Relaxed structures: V2B3

Films of V2B3 with (001) faces were cut to different thicknesses. Each has the bulk's composition, and bare surfaces. The in-plane lattice was held at the bulk's, and all atoms relaxed.

V2B3 (Cmcm), relaxed in PBE (Quantum ESPRESSO):
{"group": "Cmcm", "cell": {"a": 3.036, "b": 18.402, "c": 2.978}, "sites": [["B", "4c", 0, 0.0236, 0.75], ["B", "4c", 0, 0.1177, 0.75], ["B", "4c", 0, 0.1688, 0.25], ["V", "4c", 0, 0.2951, 0.25], ["V", "4c", 0, 0.4293, 0.75]]}

The (001) surface of V2B3 (Cmcm), 6.0 Å film, relaxed in PBE (Quantum ESPRESSO):
20
Lattice="9.3252 -0.0002 0 -0.4941 2.9953 0 0 0 17.4701" pbc="T T F"
B 0.42 0.069 6.475
B 2.106 0.347 6.472
B 5.818 2.498 6.548
V 7.778 1.283 6.611
V 3.449 2.107 6.568
B 3.038 0.501 7.963
V 5.341 0.881 7.97
V 1.035 1.709 7.955
B 6.707 2.645 8.013
B 8.419 2.927 7.978
B 0.412 0.068 9.492
B 2.124 0.35 9.457
V 7.796 1.286 9.515
V 3.49 2.114 9.5
B 5.793 2.494 9.507
B 3.013 0.497 10.923
V 5.382 0.888 10.902
V 1.053 1.712 10.859
B 6.725 2.648 10.998
B 8.411 2.926 10.995

The (001) surface of V2B3 (Cmcm), 7.5 Å film, relaxed in PBE (Quantum ESPRESSO):
25
Lattice="9.3252 -0.0002 0 -0.4941 2.9953 0 0 0 18.9601" pbc="T T F"
B 0.43 0.071 6.485
B 2.106 0.347 6.488
B 5.823 2.499 6.534
V 7.785 1.284 6.609
V 3.455 2.108 6.583
B 3.047 0.503 7.976
V 5.341 0.881 7.953
V 1.041 1.71 7.977
B 6.705 2.644 8.001
B 8.414 2.926 7.974
B 0.423 0.07 9.48
B 2.133 0.352 9.48
V 7.807 1.288 9.48
V 3.476 2.112 9.48
B 5.778 2.492 9.48
B 3.047 0.503 10.984
V 5.341 0.881 11.008
V 1.041 1.71 10.984
B 6.705 2.644 10.959
B 8.414 2.926 10.986
V 7.785 1.284 12.351
V 3.455 2.108 12.377
B 5.823 2.499 12.426
B 0.43 0.071 12.476
B 2.106 0.347 12.472

The (001) surface of V2B3 (Cmcm), 8.9 Å film, relaxed in PBE (Quantum ESPRESSO):
30
Lattice="9.3252 -0.0002 0 -0.4941 2.9953 0 0 0 20.4501" pbc="T T F"
B 0.418 0.069 6.484
B 2.096 0.346 6.482
B 5.814 2.497 6.545
V 7.776 1.283 6.624
V 3.446 2.107 6.576
B 3.041 0.502 7.966
V 5.339 0.881 7.967
V 1.028 1.708 7.967
B 6.696 2.643 8.012
B 8.407 2.925 7.979
B 0.423 0.07 9.477
B 2.132 0.352 9.467
V 7.799 1.287 9.501
V 3.471 2.111 9.465
B 5.771 2.49 9.492
V 1.032 1.709 10.949
B 3.06 0.505 10.958
V 5.36 0.884 10.985
B 6.699 2.643 10.983
B 8.408 2.925 10.973
B 2.135 0.352 12.439
B 0.424 0.07 12.471
V 7.803 1.287 12.484
V 3.492 2.114 12.483
B 5.79 2.494 12.484
V 1.056 1.713 13.827
B 3.017 0.498 13.906
V 5.385 0.888 13.875
B 6.735 2.649 13.968
B 8.413 2.926 13.966

The (001) surface of V2B3 (Cmcm), 10.4 Å film, relaxed in PBE (Quantum ESPRESSO):
35
Lattice="9.3252 -0.0002 0 -0.4941 2.9953 0 0 0 21.9402" pbc="T T F"
B 0.431 0.071 6.486
B 2.105 0.347 6.489
B 5.827 2.5 6.535
V 7.78 1.283 6.618
V 3.46 2.109 6.584
B 3.047 0.503 7.974
V 5.342 0.881 7.953
V 1.036 1.709 7.979
B 6.704 2.644 8.006
B 8.414 2.926 7.976
B 0.426 0.07 9.481
B 2.136 0.352 9.476
V 7.804 1.287 9.492
V 3.479 2.112 9.477
B 5.773 2.491 9.481
B 3.059 0.505 10.97
V 5.355 0.883 10.97
V 1.033 1.709 10.97
B 6.695 2.643 10.97
B 8.403 2.924 10.97
V 7.804 1.287 12.448
B 0.426 0.07 12.46
B 2.136 0.352 12.464
V 3.479 2.112 12.464
B 5.773 2.491 12.459
B 6.704 2.644 13.934
B 3.047 0.503 13.966
V 5.342 0.881 13.987
V 1.036 1.709 13.961
B 8.414 2.926 13.964
V 7.78 1.283 15.322
V 3.46 2.109 15.356
B 5.827 2.5 15.405
B 0.431 0.071 15.454
B 2.105 0.347 15.451
